Pt5NiGe2Si (Pm)

This crystal was built from Pt5PdGe2Si (Pm; itself made from Pt2Ge by substitution) by replacing Pd by Ni.

PBE: plane-wave DFT (VASP), gave the structure
MACE-MPA-0: machine-learned potential, relaxed for itself

Computing times, on virtual CPUs of a shared server
Method | k-points | One run
PBE (VASP) | 6×9×5 | 3.1 min on 2 CPUs
r2SCAN (VASP) | 6×9×5 | 4.1 min on 12 CPUs
MACE-MPA-0 | n/a | under 1 s on 1 CPU
One run is the wall time to compute the 9-atom cell from scratch, at fixed geometry with those k-points, plus any analysis of its bands, orbitals and charges, which differs between methods.

The density of states is a broadened average over interpolated bands, and can be 20% or more from the value at the Fermi level itself. The properties listed below are for a state with no moment on Ni.

Formation energy (eV/atom): PBE gives −0.446, MACE-MPA-0 gives −0.453
Volume per atom (Å³): PBE gives 15.00, MACE-MPA-0 gives 14.93
Bulk modulus (GPa): MACE-MPA-0 gives 176
Density of states at E_F (states/eV per atom): PBE gives 0.26

It has no band gap in PBE, and the states at the Fermi level are mainly Pt d and Ni d.

At 0 K, MACE-MPA-0 finds no imaginary vibration in a supercell of 72 atoms.

The crystal is monoclinic (Pm). Its primitive cell in extended XYZ format, in Å:
9
Lattice="6.5192 0 -0.035 0 3.5724 0 -3.2894 0 5.8147" pbc="T T T"
Si 3.306 0 1.825
Ge 0.039 0 3.953
Ge 0.008 1.786 0.009
Ni 4.813 0 -0.017
Pt 2.624 1.786 0.086
Pt 4.998 1.786 2.018
Pt 1.889 1.786 3.659
Pt 0.926 0 1.631
Pt 4.125 0 4.105